Relaxed structures: HgZn3S4

Biaxial strain was applied to HgZn3S4 in the (001) plane. Positive strain is tensile. Indices refer to the conventional cell of the ordered crystal (P-4m2). The atoms and the rest of the lattice relaxed, so that the only stress is the imposed one.

HgZn3S4 (P-4m2), -2.4% biaxial strain in the (001) plane, relaxed in PBEsol:
{"group": "P-4m2", "cell": {"a": 3.764, "c": 11.411}, "sites": [["Hg", "1b", 0.5, 0.5, 0], ["S", "2g", 0, 0.5, 0.3818], ["S", "2g", 0, 0.5, 0.8534], ["Zn", "1c", 0.5, 0.5, 0.5], ["Zn", "2e", 0, 0, 0.2633]]}

HgZn3S4 (P-4m2), -1.2% biaxial strain in the (001) plane, relaxed in PBEsol:
{"group": "P-4m2", "cell": {"a": 3.81, "c": 11.247}, "sites": [["Hg", "1b", 0.5, 0.5, 0], ["S", "2g", 0, 0.5, 0.3818], ["S", "2g", 0, 0.5, 0.8533], ["Zn", "1c", 0.5, 0.5, 0.5], ["Zn", "2e", 0, 0, 0.2634]]}

HgZn3S4 (P-4m2), +1.2% biaxial strain in the (001) plane, relaxed in PBEsol:
{"group": "P-4m2", "cell": {"a": 3.903, "c": 10.91}, "sites": [["Hg", "1b", 0.5, 0.5, 0], ["S", "2g", 0, 0.5, 0.3819], ["S", "2g", 0, 0.5, 0.853], ["Zn", "1c", 0.5, 0.5, 0.5], ["Zn", "2e", 0, 0, 0.2637]]}

HgZn3S4 (P-4m2), +2.4% biaxial strain in the (001) plane, relaxed in PBEsol:
{"group": "P-4m2", "cell": {"a": 3.949, "c": 10.736}, "sites": [["Hg", "1b", 0.5, 0.5, 0], ["S", "2g", 0, 0.5, 0.3819], ["S", "2g", 0, 0.5, 0.8528], ["Zn", "1c", 0.5, 0.5, 0.5], ["Zn", "2e", 0, 0, 0.2638]]}

HgZn3S4 (P-4m2), +2.4% biaxial strain in the (001) plane, other dimensions held, relaxed in PBEsol:
{"group": "P-4m2", "cell": {"a": 3.949, "c": 11.08}, "sites": [["Hg", "1b", 0.5, 0.5, 0], ["S", "2g", 0, 0.5, 0.3818], ["S", "2g", 0, 0.5, 0.8533], ["Zn", "1c", 0.5, 0.5, 0.5], ["Zn", "2e", 0, 0, 0.2634]]}
